Relaxed structures: TaNi8

In TaNi8, one Ni atom in 24 (next to 11 Ni and 1 Ta) was replaced by Fe, Co or Au. All runs used one cell of 27 atoms, in which the atoms and the lattice relaxed.

TaNi8 (I4/mmm), spin-polarized, relaxed in r2SCAN:
{"group": "I4/mmm", "cell": {"a": 7.534, "c": 3.537}, "sites": [["Ni", "8h", 0.1698, 0.1698, 0.5], ["Ni", "8i", 0, 0.3369, 0], ["Ta", "2a", 0, 0, 0]]}

TaNi8 (I4/mmm), spin-polarized, relaxed in PBEsol:
{"group": "I4/mmm", "cell": {"a": 7.492, "c": 3.538}, "sites": [["Ni", "8h", 0.1701, 0.1701, 0.5], ["Ni", "8i", 0, 0.3367, 0], ["Ta", "2a", 0, 0, 0]]}

Fe substituting for Ni (next to 11 Ni and 1 Ta) in TaNi8 (I4/mmm), 1 in 24, spin-polarized, relaxed in r2SCAN:
{"group": "Imm2", "cell": {"a": 7.545, "b": 10.606, "c": 7.567}, "sites": [["Fe", "2a", 0, 0, 0.6536], ["Ni", "2a", 0, 0, 0.3379], ["Ni", "4c", 0.1634, 0.5, 0.5011], ["Ni", "4c", 0.169, 0.5, 0.1691], ["Ni", "4c", 0.1696, 0.5, 0.8308], ["Ni", "4d", 0, 0.3331, 0.6639], ["Ni", "4d", 0, 0.3345, 0.3368], ["Ni", "8e", 0.1634, 0.1682, 0.4995], ["Ni", "8e", 0.1689, 0.1639, 0.8302], ["Ni", "8e", 0.1705, 0.1678, 0.1703], ["Ta", "2a", 0, 0, 0.0069], ["Ta", "4d", 0, 0.333, 0.9992]]}

Fe substituting for Ni (next to 11 Ni and 1 Ta) in TaNi8 (I4/mmm), 1 in 24, spin-polarized, relaxed in PBEsol:
{"group": "Imm2", "cell": {"a": 7.502, "b": 10.607, "c": 7.517}, "sites": [["Fe", "2a", 0, 0, 0.6554], ["Ni", "2a", 0, 0, 0.3379], ["Ni", "4c", 0.1636, 0.5, 0.5007], ["Ni", "4c", 0.1697, 0.5, 0.1699], ["Ni", "4c", 0.1698, 0.5, 0.8307], ["Ni", "4d", 0, 0.3332, 0.664], ["Ni", "4d", 0, 0.334, 0.3367], ["Ni", "8e", 0.1631, 0.1675, 0.4998], ["Ni", "8e", 0.1693, 0.1644, 0.8296], ["Ni", "8e", 0.1704, 0.1675, 0.1703], ["Ta", "2a", 0, 0, 0.0049], ["Ta", "4d", 0, 0.3329, 0.9994]]}

Co substituting for Ni (next to 11 Ni and 1 Ta) in TaNi8 (I4/mmm), 1 in 24, spin-polarized, relaxed in r2SCAN:
{"group": "Imm2", "cell": {"a": 7.526, "b": 10.634, "c": 7.537}, "sites": [["Co", "2a", 0, 0, 0.6596], ["Ni", "2a", 0, 0, 0.3372], ["Ni", "4c", 0.1634, 0.5, 0.5004], ["Ni", "4c", 0.1697, 0.5, 0.8307], ["Ni", "4c", 0.1707, 0.5, 0.1701], ["Ni", "4d", 0, 0.3337, 0.3369], ["Ni", "4d", 0, 0.3339, 0.6637], ["Ni", "8e", 0.1628, 0.1672, 0.5003], ["Ni", "8e", 0.1693, 0.1659, 0.8298], ["Ni", "8e", 0.17, 0.1671, 0.1697], ["Ta", "2a", 0, 0, 0.0013], ["Ta", "4d", 0, 0.3333, 0.9996]]}

Co substituting for Ni (next to 11 Ni and 1 Ta) in TaNi8 (I4/mmm), 1 in 24, spin-polarized, relaxed in PBEsol:
{"group": "Imm2", "cell": {"a": 7.491, "b": 10.617, "c": 7.497}, "sites": [["Co", "2a", 0, 0, 0.6612], ["Ni", "2a", 0, 0, 0.3368], ["Ni", "4c", 0.1635, 0.5, 0.5002], ["Ni", "4c", 0.1698, 0.5, 0.8302], ["Ni", "4c", 0.1708, 0.5, 0.1706], ["Ni", "4d", 0, 0.3333, 0.3368], ["Ni", "4d", 0, 0.3335, 0.6637], ["Ni", "8e", 0.1627, 0.1665, 0.5003], ["Ni", "8e", 0.1699, 0.1662, 0.8296], ["Ni", "8e", 0.1701, 0.1669, 0.1698], ["Ta", "2a", 0, 0, 0.0001], ["Ta", "4d", 0, 0.3334, 0.9998]]}

Au substituting for Ni (next to 11 Ni and 1 Ta) in TaNi8 (I4/mmm), 1 in 24, spin-polarized, relaxed in r2SCAN:
{"group": "Imm2", "cell": {"a": 7.597, "b": 10.637, "c": 7.634}, "sites": [["Au", "2a", 0, 0, 0.3401], ["Ni", "2a", 0, 0, 0.6706], ["Ni", "4c", 0.1623, 0.5, 0.8309], ["Ni", "4c", 0.1629, 0.5, 0.4989], ["Ni", "4c", 0.1692, 0.5, 0.1704], ["Ni", "4d", 0, 0.3334, 0.3364], ["Ni", "4d", 0, 0.3343, 0.6632], ["Ni", "8e", 0.1668, 0.1713, 0.5045], ["Ni", "8e", 0.1699, 0.1675, 0.8299], ["Ni", "8e", 0.1724, 0.1681, 0.1652], ["Ta", "2a", 0, 0, 0.9897], ["Ta", "4d", 0, 0.3331, 0.0008]]}

Au substituting for Ni (next to 11 Ni and 1 Ta) in TaNi8 (I4/mmm), 1 in 24, spin-polarized, relaxed in PBEsol:
{"group": "Imm2", "cell": {"a": 7.551, "b": 10.647, "c": 7.586}, "sites": [["Au", "2a", 0, 0, 0.66], ["Ni", "2a", 0, 0, 0.3297], ["Ni", "4c", 0.1626, 0.5, 0.1698], ["Ni", "4c", 0.1633, 0.5, 0.501], ["Ni", "4c", 0.1695, 0.5, 0.8295], ["Ni", "4d", 0, 0.3333, 0.6638], ["Ni", "4d", 0, 0.3341, 0.3364], ["Ni", "8e", 0.1666, 0.1709, 0.4959], ["Ni", "8e", 0.1702, 0.1675, 0.1703], ["Ni", "8e", 0.1726, 0.1679, 0.8341], ["Ta", "2a", 0, 0, 0.0103], ["Ta", "4d", 0, 0.3331, 0.999]]}
